Relaxed structures: PbSnCl4

In PbSnCl4, every Pb atom was replaced by Ge, Cd or Ba. Each began in the structure of PbSnCl4, and the atoms and the lattice relaxed within its symmetry.

CdSnCl4 (C2/m), held on the lattice of PbSnCl4, relaxed in rev-vdW-DF2 (Quantum ESPRESSO):
{"group": "C2/m", "cell": {"a": 10.8, "b": 4.428, "c": 7.669, "beta": 103.71}, "sites": [["Cd", "2a", 0, 0, 0], ["Cl", "4i", 0.1178, 0.5, 0.8872], ["Cl", "4i", 0.1223, 0, 0.3508], ["Sn", "2d", 0, 0.5, 0.5]]}
